Relaxed structures: Ba3RuFe2O9

One point defect at a time was put into Ba3RuFe2O9: O vacancy (next to 1 Fe and 1 Ru); Fe vacancy. The perfect cell has 30 atoms. Its lattice was held, and the atoms relaxed.

A neutral O vacancy (next to 1 Fe and 1 Ru) in Ba3RuFe2O9 (P-3m1), 30-atom cell, spin-polarized, relaxed in r2SCAN:
29
Lattice="5.6403 0 0 -2.8202 4.8847 0 0 0 13.8453" pbc="T T T"
O -1.407 2.447 0.012
O -0.003 4.88 0.012
O 1.427 2.433 0.064
Fe 2.827 1.624 1.015
Ba 0.019 3.246 2.21
O 4.185 0.84 2.274
O 1.406 0.745 2.446
O 2.877 3.294 2.446
Ru 5.513 0.074 3.386
O -0.041 1.646 4.589
O 1.374 4.097 4.589
Ba 2.8 1.64 4.659
Fe 0.11 3.193 5.946
O -1.428 2.499 6.819
O -0.058 4.872 6.819
O 1.448 2.421 6.942
Ba 5.626 0.008 6.997
Fe 2.848 1.612 8.081
O 1.409 0.793 9.244
O 4.255 0.8 9.194
O 2.838 3.268 9.244
Ba 0.005 3.253 9.251
Ru -2.805 4.876 10.386
O 0.004 1.609 11.518
Ba 2.827 1.624 11.535
O -1.426 4.08 11.52
O 1.429 4.077 11.518
Fe -0.003 3.258 12.701
Ba -2.807 4.877 13.795

A neutral O vacancy (next to 1 Fe and 1 Ru) in Ba3RuFe2O9 (P-3m1), 30-atom cell, spin-polarized, relaxed in PBEsol (doubtful):
29
Lattice="5.5568 0 0 -2.7784 4.8123 0 0 0 13.6351" pbc="T T T"
O 1.356 2.425 0.035
Fe 2.774 1.606 1.027
O 4.065 0.861 2.206
Ba -0.006 3.212 2.191
O 1.39 0.756 2.385
O 2.819 3.23 2.385
Ru 5.46 0.056 3.363
O -0.005 1.629 4.555
Ba 2.779 1.604 4.573
O 1.365 4.002 4.555
Fe 0.132 3.132 5.803
O -1.324 2.456 6.713
O -0.011 4.731 6.713
O 1.496 2.345 6.841
Ba -2.762 4.803 6.879
Fe 2.798 1.593 7.982
O 4.171 0.8 9.023
O 1.403 0.788 9.088
Ba 0.007 3.204 9.106
O 2.798 3.204 9.088
Ru 5.556 0.001 10.244
O -0.015 1.633 11.387
Ba 2.766 1.611 11.36
O -1.388 4.009 11.377
O 1.356 4.008 11.387
Fe -0.018 3.219 12.51
O 2.745 0.004 13.621
Ba 5.541 0.009 13.596
O 4.147 2.434 13.621

A neutral O vacancy (next to 1 Fe and 1 Ru) in Ba3RuFe2O9 (P-3m1), 30-atom cell, spin-polarized, relaxed in r2SCAN+rVV10:
29
Lattice="5.6195 0 0 -2.8098 4.8666 0 0 0 13.7939" pbc="T T T"
O -1.4 2.444 0.012
O -0.007 4.857 0.012
O 1.446 2.41 0.069
Fe 2.827 1.612 1.036
Ba 0.013 3.237 2.211
O 4.129 0.86 2.256
O 1.384 0.76 2.426
O 2.844 3.288 2.426
Ru 5.508 0.064 3.401
Ba 2.791 1.633 4.622
O -0.042 1.677 4.602
O 1.336 4.065 4.602
Fe 0.112 3.18 5.897
O -1.364 2.502 6.786
O -0.039 4.797 6.786
O 1.485 2.387 6.899
Ba 5.612 0.005 6.958
Fe 2.822 1.615 8.071
O 4.224 0.806 9.134
O 1.407 0.793 9.195
Ba 0.005 3.241 9.218
O 2.826 3.252 9.195
Ru -2.8 4.861 10.348
O 0 1.612 11.479
Ba 2.814 1.62 11.502
O -1.427 4.068 11.474
O 1.413 4.061 11.479
Fe -0.001 3.245 12.657
Ba -2.8 4.861 13.759

A neutral Fe vacancy in Ba3RuFe2O9 (P-3m1), 30-atom cell, spin-polarized, relaxed in r2SCAN:
29
Lattice="5.6403 0 0 -2.8202 4.8847 0 0 0 13.8453" pbc="T T T"
O 2.82 0.038 0.004
O 1.443 2.423 0.004
O 4.197 2.423 0.004
Fe 2.82 1.628 1.105
O 1.454 0.839 2.188
O 4.187 0.839 2.188
O 2.82 3.206 2.188
Ba 0 3.256 2.276
Ru 0 0 3.444
O 0 1.531 4.407
O -1.494 4.119 4.407
O 1.494 4.119 4.407
Ba 2.82 1.628 4.69
Ba 0 0 6.903
O 2.82 0.169 7.131
O 1.556 2.358 7.131
O 4.084 2.358 7.131
Fe 2.82 1.628 8.011
Ba 0 3.256 9.204
O 1.388 0.802 9.327
O 4.252 0.802 9.327
O 2.82 3.282 9.327
Ru 0 0 10.4
O 0 1.623 11.563
Ba 2.82 1.628 11.556
O -1.415 4.073 11.563
O 1.415 4.073 11.563
Fe 0 3.256 12.725
Ba 0 0 13.828

A neutral Fe vacancy in Ba3RuFe2O9 (P-3m1), 30-atom cell, spin-polarized, relaxed in PBEsol (doubtful):
29
Lattice="5.5568 0 0 -2.7784 4.8123 0 0 0 13.6351" pbc="T T T"
O 2.778 0.031 0.003
O 1.416 2.39 0.003
O 4.14 2.39 0.003
Fe 2.778 1.604 1.086
O 1.417 0.818 2.174
O 4.139 0.818 2.174
O 2.778 3.176 2.174
Ba 0 3.208 2.276
Ru 0 0 3.354
O 0 1.512 4.368
O -1.469 4.056 4.368
O 1.469 4.056 4.368
Ba 2.778 1.604 4.65
Ba 0 0 6.766
O 2.778 0.15 6.999
O 1.519 2.331 6.999
O 4.038 2.331 6.999
Fe 2.778 1.604 7.908
Ba 0 3.208 9.013
O 1.372 0.792 9.169
O 4.185 0.792 9.169
O 2.778 3.228 9.169
Ru 0 0 10.262
O 0 1.592 11.381
Ba 2.778 1.604 11.383
O -1.4 4.016 11.381
O 1.4 4.016 11.381
Fe 0 3.208 12.54
Ba 0 0 13.625

A neutral Fe vacancy in Ba3RuFe2O9 (P-3m1), 30-atom cell, spin-polarized, relaxed in r2SCAN+rVV10:
29
Lattice="5.6195 0 0 -2.8098 4.8666 0 0 0 13.7939" pbc="T T T"
O 2.81 0.04 0.007
O 1.439 2.413 0.007
O 4.18 2.413 0.007
Fe 2.81 1.622 1.1
O 1.447 0.836 2.187
O 4.172 0.836 2.187
O 2.81 3.195 2.187
Ba 0 3.244 2.274
Ru 0 0 3.436
O 0 1.531 4.402
O -1.484 4.101 4.402
O 1.484 4.101 4.402
Ba 2.81 1.622 4.676
Ba 0 0 6.87
O 2.81 0.162 7.095
O 1.545 2.352 7.095
O 4.074 2.352 7.095
Fe 2.81 1.622 7.977
Ba 0 3.244 9.161
O 1.388 0.801 9.286
O 4.231 0.801 9.286
O 2.81 3.264 9.286
Ru 0 0 10.357
O 0 1.619 11.521
Ba 2.81 1.622 11.509
O -1.408 4.057 11.521
O 1.408 4.057 11.521
Fe 0 3.244 12.673
Ba 0 0 13.779
